Relaxed structures from a DFT study of In on Mg's site in MgAl2O4 (Fd-3m)

They can include metastable forms and reference structures, such as a clean host or a free molecule. Learned potentials proposed many of the starting structures, and made any amorphous part.

A periodic cell (Al24InMg11O48, charge +1), relaxed in r2SCAN:
84
Lattice="-8.0847 -4.0424 4.0424 -4.0424 4.0424 8.0847 -4.0424 8.0847 -4.0424" pbc="T T T"
Al -4.051 6.018 -2.013
O -5.958 6.168 -1.908
O -9.957 3.894 -0.152
O -4.154 6.168 -0.108
O -5.959 7.968 -0.107
Al -2.067 2.03 -0.014
Al -8.038 4.03 -0.012
Al -6.062 6.06 -0.001
O -3.942 1.908 0.109
O -6.162 4.15 0.11
O -7.985 5.947 0.113
Mg -7.066 1.009 1.005
In -11.116 5.054 1.007
Mg -7.074 9.095 1.007
O -3.94 0.112 1.905
O -10.22 1.922 1.903
O -2.12 1.905 1.903
O -7.982 4.156 1.904
O -6.162 5.949 1.908
Al -2.066 -0.01 2.028
Al -4.045 2.023 2.021
Al -6.057 4.036 2.022
Al -8.037 6.071 2.03
O -8.198 -0.104 2.122
O -5.955 2.129 2.131
O -4.149 3.927 2.128
O -8.188 7.979 2.134
O -12.275 3.894 2.166
O -9.955 6.21 2.167
Mg -5.047 -1.005 3.021
Mg -9.086 3.026 3.036
Mg -5.05 7.071 3.029
O -8.233 -1.874 3.89
O -10 -0.104 3.924
O -4.151 2.128 3.93
O -5.95 3.932 3.93
O -8.188 6.175 3.934
O -9.989 7.979 3.935
Al -8.093 0.045 4.029
Al -6.058 2.023 4.036
Al -4.044 4.038 4.034
Al -8.082 8.084 4.041
Al -12.135 4.03 4.085
O -10.219 4.156 4.141
O -12.01 5.946 4.138
Al -10.093 6.071 4.086
O -6.172 8.185 4.149
O -6.176 0.098 4.154
O -7.97 1.918 4.153
O -7.969 10.007 4.154
Mg -11.116 9.095 5.049
Mg -11.117 1.009 5.056
Mg -7.072 5.046 5.05
O -7.968 0.098 5.946
O -6.175 1.918 5.947
O -12.013 4.15 5.96
O -3.926 4.156 5.959
O -10.214 5.949 5.961
O -7.974 8.185 5.95
Al -6.052 0.044 6.07
Al -8.086 2.023 6.064
Al -10.1 4.036 6.065
Al -12.123 6.06 6.06
Al -6.063 8.085 6.059
O -9.991 2.129 6.167
O -8.193 3.932 6.172
O -14.031 6.168 6.164
O -5.957 6.176 6.166
O -12.23 7.968 6.164
Mg -9.101 -1.005 7.075
Mg -5.059 3.028 7.063
Mg -9.094 7.071 7.073
O -8.192 2.128 7.972
O -9.995 3.927 7.973
O -12.231 6.168 7.969
Al -10.101 2.023 8.077
Al -8.088 4.038 8.078
Al -14.136 6.019 8.072
O -10.217 0.112 8.183
O -12.014 1.908 8.181
O -6.163 4.156 8.196
O -10.22 1.905 10.002
Al -10.095 -0.01 10.057
Al -12.136 2.03 10.055

A periodic cell (Al24InMg11O48, charge -1), relaxed in r2SCAN:
84
Lattice="-8.0847 -4.0424 4.0424 -4.0424 4.0424 8.0847 -4.0424 8.0847 -4.0424" pbc="T T T"
Al -4.066 6.029 -1.999
Al -6.117 8.054 -1.989
O -6.007 6.127 -1.881
O -9.853 3.798 -0.26
O -4.181 6.125 -0.055
O -6.005 7.945 -0.059
Al -2.065 2.041 -0.023
Al -8.042 4.012 -0.026
Al -6.073 6.05 0.014
O -3.96 1.907 0.112
O -6.16 4.133 0.121
O -7.966 5.934 0.125
Mg -7.039 1.009 0.999
In -11.12 5.05 1.003
Mg -7.087 9.11 0.998
O -3.972 0.092 1.925
O -10.225 1.907 1.897
O -2.164 1.902 1.911
O -7.954 4.147 1.912
O -6.163 5.941 1.931
Al -4.054 2.011 2.026
Al -6.064 4.036 2.026
Al -8.048 6.081 2.046
Al -10.077 8.134 2.045
O -8.211 -0.061 2.074
O -5.952 2.131 2.134
O -4.157 3.921 2.134
O -8.15 8.023 2.152
O -12.383 3.797 2.27
O -9.861 6.313 2.262
Mg -9.128 3.055 2.994
Mg -5.058 7.08 3.03
Mg -5.091 -1.054 3.073
O -8.334 -1.765 3.788
O -10.047 -0.061 3.911
O -4.158 2.134 3.927
O -5.946 3.93 3.93
Al -8.109 0.053 4.013
Al -6.064 2.033 4.044
Al -4.034 4.034 4.03
O -8.147 6.194 3.976
O -9.971 8.023 3.973
Al -8.076 8.097 4.047
O -7.981 1.948 4.141
Al -12.148 4.013 4.081
Al -10.077 6.082 4.075
O -6.168 8.195 4.144
O -6.178 0.143 4.154
O -10.211 4.146 4.169
O -11.998 5.934 4.157
O -7.964 9.993 4.159
Mg -7.074 5.028 5.048
Mg -11.125 9.109 5.036
Mg -11.123 1.009 5.083
O -7.967 0.143 5.945
O -3.918 4.152 5.918
O -6.16 1.95 5.963
O -12.001 4.132 5.963
O -10.192 5.94 5.959
Al -12.108 6.05 6.049
Al -14.112 8.053 6.006
O -7.979 8.195 5.955
Al -8.078 2.033 6.058
Al -10.097 4.035 6.059
O -14.003 6.126 6.117
O -6 6.193 6.123
O -12.181 7.945 6.118
Al -6.071 8.098 6.051
O -9.988 2.13 6.171
O -8.192 3.93 6.176
Mg -9.049 -1.055 7.031
Mg -5.014 3.072 7.107
Mg -9.093 7.081 7.065
O -12.178 6.124 7.942
O -8.195 2.134 7.963
O -9.988 3.921 7.965
O -10.196 0.091 8.15
Al -10.096 2.011 8.069
Al -8.092 4.035 8.089
Al -14.121 6.029 8.056
O -12.011 1.906 8.163
O -6.205 4.152 8.202
O -10.211 1.901 9.959
Al -12.145 2.043 10.057

A periodic cell (Al24InMg11O48, atomic moments summing to 0.7 μB), relaxed in r2SCAN:
84
Lattice="-8.0847 -4.0424 4.0424 -4.0424 4.0424 8.0847 -4.0424 8.0847 -4.0424" pbc="T T T"
Al -4.054 6.032 -2.008
Al -6.098 8.063 -2.002
O -5.979 6.145 -1.895
O -9.905 3.85 -0.202
O -4.164 6.145 -0.083
O -5.98 7.956 -0.083
Al -2.054 2.037 -0.018
Al -8.044 4.021 -0.02
Al -6.065 6.055 0.006
O -3.94 1.908 0.108
O -6.162 4.141 0.113
O -7.971 5.941 0.118
Mg -7.05 1.01 1.001
In -11.109 5.049 1.009
Mg -7.075 9.102 1.003
O -3.943 0.104 1.914
O -10.217 1.915 1.901
O -2.138 1.903 1.907
O -7.963 4.151 1.908
O -6.165 5.945 1.918
Al -4.044 2.019 2.022
Al -6.057 4.036 2.022
Al -8.046 6.077 2.039
Al -10.081 8.123 2.037
O -8.201 -0.083 2.099
O -5.949 2.13 2.132
O -4.149 3.925 2.131
O -8.164 8.003 2.141
O -12.319 3.85 2.211
O -9.908 6.257 2.209
Mg -5.059 -1.026 3.042
Mg -9.101 3.039 3.017
Mg -5.051 7.076 3.028
O -8.273 -1.826 3.844
O -10.018 -0.081 3.916
O -4.15 2.131 3.928
O -5.945 3.93 3.929
Al -8.095 0.04 4.022
Al -6.058 2.026 4.039
Al -4.035 4.037 4.033
O -8.162 6.185 3.956
O -9.976 8.002 3.955
Al -8.075 8.091 4.042
O -7.972 1.927 4.147
Al -12.138 4.02 4.073
O -11.999 5.94 4.147
Al -10.079 6.077 4.071
O -6.165 8.196 4.145
O -6.17 0.119 4.154
O -10.21 4.151 4.155
O -7.964 10 4.154
Mg -7.069 5.038 5.049
Mg -11.116 9.1 5.043
Mg -11.117 1.009 5.068
O -7.964 0.118 5.947
O -3.921 4.153 5.939
O -6.162 1.927 5.954
O -12.004 4.14 5.954
O -10.199 5.945 5.953
O -7.973 8.197 5.952
Al -8.077 2.024 6.061
Al -10.095 4.035 6.061
O -14.012 6.148 6.14
Al -12.112 6.054 6.053
O -5.973 6.186 6.145
O -12.202 7.955 6.139
O -9.985 2.129 6.169
O -8.188 3.929 6.172
Mg -9.075 -1.027 7.058
Mg -5.037 3.047 7.082
Mg -9.089 7.075 7.067
O -8.189 2.13 7.968
O -9.988 3.925 7.968
O -12.201 6.146 7.954
Al -10.095 2.018 8.073
Al -8.086 4.036 8.082
Al -14.125 6.032 8.064
O -10.203 0.103 8.173
O -12.01 1.909 8.176
O -6.181 4.155 8.198
O -10.21 1.905 9.98
Al -10.079 -0.019 10.061
Al -12.136 2.036 10.063
Al -14.149 4.05 10.096

A periodic cell (Al52InMg25O104, charge +1), relaxed in r2SCAN:
182
Lattice="12.1271 4.0424 0 4.0424 0 12.1271 0 -12.1271 4.0424" pbc="T T T"
Mg 9.089 1.005 1.009
O 1.906 -2.121 1.906
O 9.994 -2.129 1.911
O 4.142 0.116 1.905
O 12.238 0.1 1.91
Al 2.026 -4.048 2.026
Al 8.082 -2.02 2.019
Al 6.07 -0.005 2.026
Al 12.115 1.976 2.033
O 3.932 -4.149 2.131
O 6.17 -1.909 2.131
O 7.974 -0.111 2.134
O 10.208 2.124 2.134
Mg 7.068 -5.048 3.027
Mg 3.043 -1.021 3.042
Mg 11.108 -1.01 3.032
O 6.169 -8.195 3.932
O 3.931 -5.955 3.932
O 11.979 -5.915 3.894
O 2.131 -4.148 3.931
O 10.208 -4.144 3.928
O 7.972 -1.909 3.93
O 6.17 -0.109 3.931
O 12.013 2.124 3.94
Al 8.077 -8.088 4.036
Al 2.027 -6.055 4.037
Al 10.06 -6.051 4.03
Al 4.045 -4.044 4.045
Al 12.115 -3.996 4.03
Al 6.065 -2.022 4.044
Al 8.082 0 4.045
O 1.907 0.116 4.144
Al 10.098 2.014 4.051
O 4.143 -10.22 4.157
O 1.906 -7.982 4.158
O 10.005 -7.968 4.157
O 8.183 -6.174 4.153
O 5.954 -3.932 4.152
O 4.155 -2.135 4.157
O 12.239 -2.119 4.154
O 9.994 0.109 4.154
O 8.193 1.912 4.155
In 1.01 -11.115 5.053
Mg 5.059 -7.066 5.051
Mg 9.089 -3.026 5.054
Mg 5.059 1.01 5.059
Mg 13.139 1.006 5.059
O 10.006 -6.179 5.947
O 12.243 -3.941 5.947
O 5.964 -10.216 5.952
O 8.184 -7.973 5.951
O 1.911 -6.161 5.952
O 4.153 -3.932 5.955
O 5.954 -2.131 5.954
O 8.193 0.11 5.954
O 9.994 1.911 5.957
Al 4.088 -10.094 6.075
Al 10.06 -8.096 6.075
Al 2.033 -8.038 6.075
Al 8.078 -6.057 6.068
Al 6.064 -4.041 6.063
Al 4.045 -2.023 6.066
Al 12.122 -2.013 6.069
Al 2.026 -0.005 6.071
Al 10.104 0 6.065
Al 8.084 2.021 6.066
O 2.169 -9.957 6.211
O 3.94 -8.186 6.177
O 11.979 -8.232 6.212
O 6.175 -5.951 6.175
O 7.978 -4.153 6.173
O 2.131 -1.909 6.171
O 10.217 -1.913 6.172
O 3.932 -0.109 6.171
O 12.015 -0.11 6.175
Mg 7.074 -9.095 7.083
Mg 3.035 -5.046 7.078
Mg 11.106 -5.042 7.084
Mg 7.078 -1.014 7.069
O 3.941 -9.991 7.982
O 2.135 -8.187 7.982
O 10.208 -8.198 7.982
O 7.978 -5.953 7.973
O 6.176 -4.153 7.973
O 3.932 -1.91 7.977
O 12.017 -1.913 7.973
O 10.217 -0.112 7.972
Al 2.034 -10.093 8.13
Al 4.05 -8.075 8.092
Al 12.115 -8.096 8.131
Al 6.065 -6.061 8.087
Al 8.084 -4.041 8.085
Al 10.105 -2.02 8.085
Al 4.037 -0.005 8.077
Al 12.127 0.001 8.085
Al 14.146 2.02 8.082
O 5.956 -7.972 8.197
O 4.154 -6.169 8.196
O 12.243 -6.179 8.184
O 9.993 -3.929 8.197
O 8.195 -2.13 8.193
O 5.952 0.112 8.183
O 14.038 0.112 8.193
O 12.235 1.912 8.194
Mg 9.089 -7.072 9.102
Mg 5.053 -3.037 9.089
Mg 13.137 -3.023 9.1
Mg 9.101 1.012 9.089
O 4.152 -7.971 9.997
O 12.238 -7.974 10.007
O 5.955 -6.171 9.997
O 14.037 -6.175 10.006
O 8.194 -3.933 9.995
O 9.998 -2.131 9.995
O 4.157 0.116 10.004
O 12.236 0.111 9.994
O 14.034 1.91 9.991
Al 6.064 -8.08 10.108
Al 4.044 -6.06 10.105
Al 12.122 -6.058 10.112
Al 10.105 -4.041 10.106
Al 8.092 -2.027 10.099
Al 6.075 -0.01 10.06
Al 14.146 0.001 10.103
Al 12.125 2.02 10.102
O 6.174 -9.992 10.217
O 7.973 -8.195 10.219
O 10.217 -5.953 10.212
O 12.018 -4.152 10.212
O 3.933 -4.147 10.217
O 6.176 -1.917 10.209
O 14.26 -1.907 10.217
O 7.982 -0.112 10.209
O 10.213 2.132 10.216
Mg 3.031 -9.086 11.117
Mg 11.112 -9.098 11.122
Mg 7.078 -5.057 11.113
Mg 11.122 -1.013 11.111
Mg 15.148 3.022 11.106
O 7.973 -9.995 12.02
O 6.173 -8.195 12.02
O 14.258 -8.194 12.02
O 3.93 -5.95 12.015
O 12.016 -5.95 12.015
O 10.217 -4.153 12.014
O 7.982 -1.918 12.014
O 6.211 -0.146 11.979
O 14.259 -0.105 12.017
O 12.02 2.133 12.016
Al 6.068 -10.1 12.121
Al 8.087 -8.081 12.126
Al 10.105 -6.063 12.126
Al 4.037 -4.047 12.121
Al 12.126 -4.039 12.125
Al 6.076 -2.066 12.115
Al 14.146 -2.018 12.126
Al 8.13 -0.011 12.115
O 4.153 -10.216 12.226
O 9.997 -7.973 12.237
O 8.196 -6.171 12.236
O 5.953 -3.942 12.239
O 14.037 -3.929 12.235
O 4.158 -2.12 12.243
O 12.236 -2.129 12.236
O 10.008 0.113 12.237
Mg 5.054 -7.067 13.131
Mg 13.13 -7.074 13.131
Mg 9.101 -3.037 13.138
O 5.947 -10.221 14.048
O 8.198 -7.969 14.035
O 9.996 -6.171 14.037
O 12.234 -3.93 14.036
Al 4.03 -10.093 14.103
Al 10.107 -8.082 14.145
Al 8.088 -6.06 14.146
Al 14.14 -4.034 14.14
O 3.929 -8.186 14.251
O 12.019 -8.193 14.259
O 6.173 -5.955 14.259
O 14.251 -5.949 14.25
Mg 7.084 -9.084 15.148
Al 10.113 -10.101 16.163

A periodic cell (Al52InMg25O104, charge -1), relaxed in r2SCAN:
182
Lattice="12.1271 4.0424 0 4.0424 0 12.1271 0 -12.1271 4.0424" pbc="T T T"
Mg 9.063 0.994 1
O 1.908 -2.155 1.908
O 9.968 -2.104 1.891
O 4.174 0.117 1.905
O 12.231 0.09 1.912
Al 2.024 -4.043 2.02
Al 8.067 -2.011 2.013
Al 6.059 0.003 2.024
Al 12.096 1.977 2.049
O 3.937 -4.155 2.128
O 6.163 -1.908 2.13
O 7.956 -0.111 2.138
O 10.149 2.069 2.161
Mg 7.069 -5.039 3.017
Mg 3.003 -0.98 3.002
Mg 11.09 -1.007 3.03
O 11.87 -5.803 3.782
O 6.175 -8.193 3.924
O 3.938 -5.945 3.93
O 2.135 -4.153 3.93
O 10.152 -4.087 3.897
O 7.954 -1.908 3.931
O 6.163 -0.11 3.938
Al 8.078 -8.084 4.034
Al 2.025 -6.056 4.038
Al 10.059 -6.033 4.009
Al 4.038 -4.034 4.034
Al 12.099 -3.992 4.01
Al 6.048 -2.014 4.036
O 11.983 2.069 3.993
O 9.966 -7.971 4.15
O 8.167 -6.169 4.142
O 5.946 -3.926 4.145
O 4.137 -2.121 4.142
O 12.235 -2.103 4.146
Al 8.068 -0.007 4.054
Al 10.081 2.001 4.063
O 4.177 -10.215 4.152
O 1.911 -7.943 4.152
O 1.909 0.112 4.179
O 9.97 0.09 4.172
O 8.168 1.895 4.178
Mg 5.074 -7.053 5.039
In 1.007 -11.113 5.052
Mg 9.076 -3.007 5.06
Mg 5.07 1.005 5.082
Mg 13.149 0.99 5.069
O 9.967 -6.177 5.943
O 4.149 -3.929 5.948
O 12.244 -3.902 5.946
O 5.945 -2.131 5.948
O 5.974 -10.21 5.955
O 8.167 -7.977 5.952
O 1.918 -6.146 5.954
O 8.18 0.099 5.97
O 9.975 1.893 5.978
Al 4.087 -10.074 6.091
Al 10.056 -8.114 6.089
Al 2.052 -8.036 6.09
Al 8.078 -6.061 6.057
Al 6.063 -4.039 6.058
Al 4.034 -2.019 6.055
Al 12.131 -2.014 6.062
Al 2.021 -0.004 6.066
Al 10.099 -0.007 6.072
O 3.995 -8.129 6.205
O 6.177 -5.942 6.17
O 7.97 -4.15 6.161
O 2.129 -1.916 6.178
O 10.221 -1.91 6.171
O 3.931 -0.114 6.177
O 12.017 -0.112 6.18
O 2.278 -9.847 6.319
O 11.867 -8.341 6.318
Mg 11.155 -5.091 7.032
Mg 7.071 -9.093 7.098
Mg 3.043 -5.048 7.085
Mg 7.075 -1.032 7.081
O 3.995 -9.962 8.037
O 10.149 -8.226 8.034
O 2.163 -8.131 8.036
O 7.975 -5.952 7.966
O 6.182 -4.149 7.962
O 3.932 -1.915 7.966
O 12.027 -1.905 7.973
O 10.225 -0.117 7.973
Al 2.05 -10.077 8.13
Al 4.063 -8.06 8.106
Al 12.096 -8.114 8.128
Al 6.072 -6.05 8.089
Al 8.104 -4.052 8.065
Al 10.122 -2.038 8.071
Al 4.04 -0.001 8.079
Al 12.13 0.002 8.083
Al 14.153 2.027 8.088
O 5.976 -7.951 8.218
O 12.241 -6.18 8.219
O 4.172 -6.144 8.212
O 10.022 -3.956 8.166
O 8.22 -2.154 8.167
O 5.955 0.109 8.172
O 14.042 0.119 8.197
O 12.239 1.915 8.194
Mg 9.071 -7.063 9.112
Mg 5.045 -3.049 9.072
Mg 13.128 -3.011 9.116
Mg 9.115 1.02 9.073
O 12.232 -7.981 10.018
O 4.169 -7.945 10.019
O 5.966 -6.153 10.007
O 14.041 -6.171 10.019
O 8.218 -3.956 9.967
O 10.02 -2.155 9.968
O 4.152 0.114 9.967
O 12.239 0.119 9.992
O 14.046 1.928 10.001
Al 8.075 -10.109 10.12
Al 6.071 -8.069 10.12
Al 12.125 -6.066 10.108
Al 4.046 -6.045 10.112
Al 10.116 -4.058 10.084
Al 8.107 -2.043 10.08
Al 6.09 -0.027 10.059
Al 14.151 0.017 10.108
Al 12.132 2.03 10.104
O 6.175 -9.985 10.231
O 7.972 -8.191 10.233
O 10.214 -5.961 10.217
O 12.016 -4.156 10.213
O 3.93 -4.141 10.215
O 6.206 -1.97 10.151
O 14.255 -1.889 10.215
O 8.036 -0.141 10.152
O 10.22 2.133 10.207
Mg 3.029 -9.067 11.116
Mg 11.103 -9.105 11.118
Mg 7.097 -5.041 11.113
Mg 11.106 -1.01 11.091
Mg 15.185 3.062 11.143
O 6.317 -0.252 11.869
O 7.972 -9.992 12.024
O 6.174 -8.184 12.024
O 14.256 -8.198 12.011
O 12.007 -5.952 12.01
O 3.923 -5.934 12.012
O 10.214 -4.161 12.005
O 8.035 -1.971 11.981
O 14.248 -0.099 12.012
O 12.01 2.133 12.008
Al 6.062 -10.098 12.128
Al 8.079 -8.086 12.139
Al 10.104 -6.065 12.124
Al 4.036 -4.036 12.125
Al 12.115 -4.034 12.115
Al 6.09 -2.063 12.098
Al 14.133 -2.003 12.117
Al 8.127 -0.025 12.096
O 4.147 -10.209 12.213
O 9.99 -7.978 12.241
O 8.195 -6.175 12.242
O 5.957 -3.95 12.233
O 14.016 -3.905 12.213
O 4.154 -2.151 12.24
O 12.217 -2.116 12.221
O 10.015 0.111 12.231
Mg 13.118 -7.084 13.113
Mg 5.059 -7.04 13.117
Mg 9.114 -3.05 13.142
O 5.947 -10.217 14.013
O 9.993 -6.175 14.037
O 12.209 -3.911 14.015
Al 4.011 -10.074 14.1
Al 10.098 -8.088 14.149
O 8.185 -7.981 14.05
Al 14.125 -4.017 14.124
O 12.009 -8.192 14.25
O 3.9 -8.127 14.193
Al 8.083 -6.067 14.153
O 14.194 -5.919 14.193
O 6.178 -5.945 14.255
Mg 7.044 -9.121 15.185
Al 10.107 -10.103 16.163

A periodic cell (Al52InMg25O104, atomic moments summing to 0.7 μB), relaxed in r2SCAN:
182
Lattice="12.1271 4.0424 0 4.0424 0 12.1271 0 -12.1271 4.0424" pbc="T T T"
Mg 9.076 0.999 1.004
O 1.908 -2.14 1.908
O 9.982 -2.117 1.901
O 4.16 0.114 1.907
O 12.234 0.093 1.912
Al 2.024 -4.045 2.022
Al 8.075 -2.016 2.018
Al 6.064 -0.002 2.025
Al 12.107 1.975 2.041
O 3.934 -4.154 2.13
O 6.167 -1.91 2.132
O 7.966 -0.112 2.136
O 10.179 2.095 2.148
Mg 7.068 -5.044 3.023
Mg 3.026 -1.003 3.027
Mg 11.098 -1.009 3.032
O 11.922 -5.857 3.835
O 6.172 -8.196 3.929
O 3.934 -5.95 3.931
O 2.133 -4.153 3.93
O 10.183 -4.118 3.911
O 7.965 -1.91 3.932
O 6.168 -0.111 3.936
Al 8.078 -8.086 4.036
Al 2.025 -6.059 4.04
Al 10.057 -6.044 4.021
Al 4.042 -4.039 4.041
Al 12.109 -3.992 4.022
Al 6.057 -2.02 4.042
Al 8.076 -0.005 4.049
O 11.997 2.096 3.967
O 8.174 -6.172 4.148
O 5.951 -3.931 4.15
Al 10.088 2.006 4.059
O 4.162 -10.218 4.154
O 1.91 -7.964 4.155
O 9.985 -7.97 4.153
O 4.147 -2.129 4.151
O 12.237 -2.11 4.15
O 1.907 0.113 4.164
O 9.983 0.099 4.164
O 8.181 1.902 4.167
Mg 5.067 -7.06 5.046
In 1.012 -11.117 5.053
Mg 9.084 -3.018 5.056
Mg 5.065 1.006 5.072
Mg 13.144 0.997 5.065
O 9.986 -6.178 5.947
O 12.242 -3.922 5.949
O 5.97 -10.214 5.955
O 8.176 -7.975 5.951
O 1.916 -6.154 5.955
O 4.152 -3.931 5.952
O 5.952 -2.132 5.952
O 8.189 0.104 5.961
O 9.986 1.901 5.968
Al 4.088 -10.086 6.083
Al 10.059 -8.105 6.082
Al 2.042 -8.037 6.083
Al 8.079 -6.059 6.063
Al 6.064 -4.041 6.062
Al 4.041 -2.022 6.062
Al 12.127 -2.016 6.066
Al 2.023 -0.005 6.069
Al 10.103 -0.005 6.07
Al 8.08 2.019 6.073
O 3.967 -8.159 6.192
O 6.175 -5.947 6.173
O 7.976 -4.151 6.168
O 2.131 -1.914 6.176
O 10.219 -1.912 6.173
O 3.931 -0.114 6.175
O 12.017 -0.112 6.178
O 2.225 -9.901 6.267
O 11.923 -8.288 6.267
Mg 7.074 -9.094 7.091
Mg 11.127 -5.064 7.063
Mg 3.04 -5.047 7.082
Mg 7.078 -1.023 7.074
O 3.969 -9.977 8.011
O 2.15 -8.16 8.009
O 10.179 -8.214 8.008
O 7.977 -5.953 7.971
O 6.179 -4.151 7.969
O 3.932 -1.913 7.973
O 12.022 -1.91 7.974
O 10.221 -0.115 7.975
Al 2.042 -10.087 8.131
Al 4.059 -8.067 8.101
Al 12.106 -8.106 8.131
Al 6.07 -6.056 8.087
Al 8.094 -4.047 8.076
Al 10.114 -2.029 8.08
Al 4.04 -0.003 8.08
Al 12.129 0.001 8.085
Al 14.15 2.022 8.087
O 5.966 -7.962 8.208
O 4.163 -6.158 8.204
O 12.241 -6.179 8.205
O 10.007 -3.942 8.183
O 8.207 -2.142 8.18
O 5.955 0.11 8.177
O 14.041 0.114 8.196
O 12.238 1.913 8.195
Mg 9.081 -7.068 9.108
Mg 5.05 -3.043 9.082
Mg 13.133 -3.018 9.108
Mg 9.108 1.015 9.082
O 4.161 -7.959 10.008
O 12.235 -7.978 10.014
O 5.96 -6.164 10.002
O 14.039 -6.174 10.014
O 8.206 -3.946 9.983
O 10.01 -2.143 9.984
O 4.154 0.113 9.986
O 12.239 0.113 9.995
O 14.04 1.917 9.997
Al 6.069 -8.077 10.115
Al 4.045 -6.054 10.109
Al 12.124 -6.063 10.111
Al 10.111 -4.05 10.096
Al 8.102 -2.038 10.087
Al 6.083 -0.018 10.059
Al 14.15 0.008 10.106
Al 12.13 2.024 10.104
O 6.175 -9.99 10.224
O 7.975 -8.193 10.226
O 10.216 -5.958 10.216
O 12.018 -4.156 10.214
O 3.932 -4.146 10.217
O 6.193 -1.944 10.182
O 14.258 -1.899 10.216
O 8.009 -0.129 10.181
O 10.218 2.131 10.213
Mg 3.031 -9.077 11.116
Mg 11.108 -9.104 11.121
Mg 7.087 -5.052 11.112
Mg 11.116 -1.013 11.103
Mg 15.164 3.038 11.122
O 6.267 -0.204 11.922
O 7.974 -9.994 12.023
O 6.175 -8.19 12.023
O 14.258 -8.198 12.017
O 12.011 -5.952 12.014
O 3.927 -5.944 12.014
O 10.215 -4.157 12.01
O 8.009 -1.945 11.996
O 14.255 -0.104 12.015
O 12.015 2.133 12.012
Al 6.066 -10.1 12.125
Al 8.084 -8.085 12.133
Al 10.104 -6.065 12.127
Al 4.038 -4.043 12.125
Al 12.12 -4.038 12.121
Al 6.083 -2.068 12.108
Al 14.141 -2.012 12.121
Al 8.131 -0.019 12.107
Al 10.111 2.023 12.123
O 4.151 -10.213 12.219
O 9.995 -7.977 12.24
O 8.195 -6.174 12.24
O 5.955 -3.95 12.236
O 14.027 -3.919 12.224
O 4.155 -2.138 12.24
O 12.228 -2.124 12.231
O 10.013 0.11 12.235
Mg 5.057 -7.055 13.126
Mg 13.125 -7.079 13.123
Mg 9.107 -3.044 13.141
O 5.95 -10.218 14.031
O 8.192 -7.976 14.042
O 9.995 -6.174 14.039
O 12.222 -3.922 14.027
Al 4.023 -10.086 14.099
Al 10.103 -8.086 14.148
Al 8.086 -6.065 14.15
Al 14.131 -4.024 14.13
O 3.914 -8.159 14.224
O 14.225 -5.933 14.223
O 12.014 -8.194 14.254
O 6.177 -5.95 14.259
Mg 7.069 -9.099 15.164

A periodic cell (Al24InMg11O48, charge +1), relaxed in HSE06:
84
Lattice="-8.0847 -4.0424 4.0424 -4.0424 4.0424 8.0847 -4.0424 8.0847 -4.0424" pbc="T T T"
Al -4.051 6.023 -2.014
O -5.957 6.169 -1.909
O -9.965 3.902 -0.143
O -4.154 6.17 -0.11
O -5.957 7.969 -0.109
Al -2.061 2.029 -0.013
Al -8.043 4.031 -0.012
Al -6.061 6.062 -0.002
O -3.936 1.908 0.109
O -6.166 4.152 0.109
O -7.981 5.946 0.113
Mg -7.066 1.009 1.005
In -11.115 5.053 1.007
Mg -7.075 9.096 1.006
O -3.934 0.113 1.904
O -10.221 1.918 1.902
O -2.122 1.904 1.902
O -7.981 4.156 1.903
O -6.166 5.95 1.907
Al -2.059 -0.01 2.027
Al -4.046 2.024 2.021
Al -6.057 4.037 2.022
Al -8.042 6.07 2.028
O -8.197 -0.106 2.123
O -5.954 2.131 2.131
O -4.151 3.926 2.129
O -8.189 7.978 2.133
O -12.265 3.902 2.158
O -9.964 6.201 2.159
Mg -5.046 -1.004 3.021
Mg -9.086 3.024 3.037
Mg -5.049 7.071 3.029
O -8.224 -1.883 3.898
O -9.999 -0.105 3.925
O -4.152 2.13 3.929
O -5.95 3.932 3.928
O -8.19 6.174 3.932
O -9.99 7.978 3.933
Al -8.092 0.038 4.03
Al -6.058 2.024 4.035
Al -4.045 4.038 4.035
Al -8.083 8.082 4.039
Al -12.134 4.031 4.08
O -10.219 4.156 4.142
O -12.01 5.946 4.141
Al -10.094 6.07 4.08
O -6.177 0.1 4.155
O -7.969 1.913 4.154
O -6.173 8.189 4.15
O -7.967 10.002 4.155
Mg -7.072 5.047 5.05
Mg -11.117 9.096 5.048
Mg -11.118 1.009 5.057
O -7.968 0.1 5.945
O -6.176 1.913 5.947
O -7.972 8.189 5.949
O -12.013 4.152 5.956
O -3.926 4.156 5.958
O -10.215 5.95 5.956
Al -6.053 0.038 6.069
Al -8.087 2.024 6.064
Al -10.1 4.037 6.065
Al -12.125 6.062 6.062
Al -6.061 8.082 6.061
O -9.992 2.131 6.168
O -8.194 3.932 6.172
O -14.032 6.169 6.165
O -5.955 6.175 6.167
O -12.231 7.969 6.165
Mg -9.102 -1.004 7.077
Mg -5.059 3.025 7.063
Mg -9.093 7.071 7.073
O -8.194 2.13 7.971
O -9.993 3.926 7.972
O -12.232 6.17 7.969
Al -10.102 2.024 8.077
Al -8.088 4.038 8.077
Al -14.136 6.023 8.072
O -10.219 0.113 8.188
O -12.014 1.908 8.186
O -6.165 4.156 8.196
O -10.22 1.904 10
Al -10.096 -0.01 10.063
Al -12.135 2.029 10.061
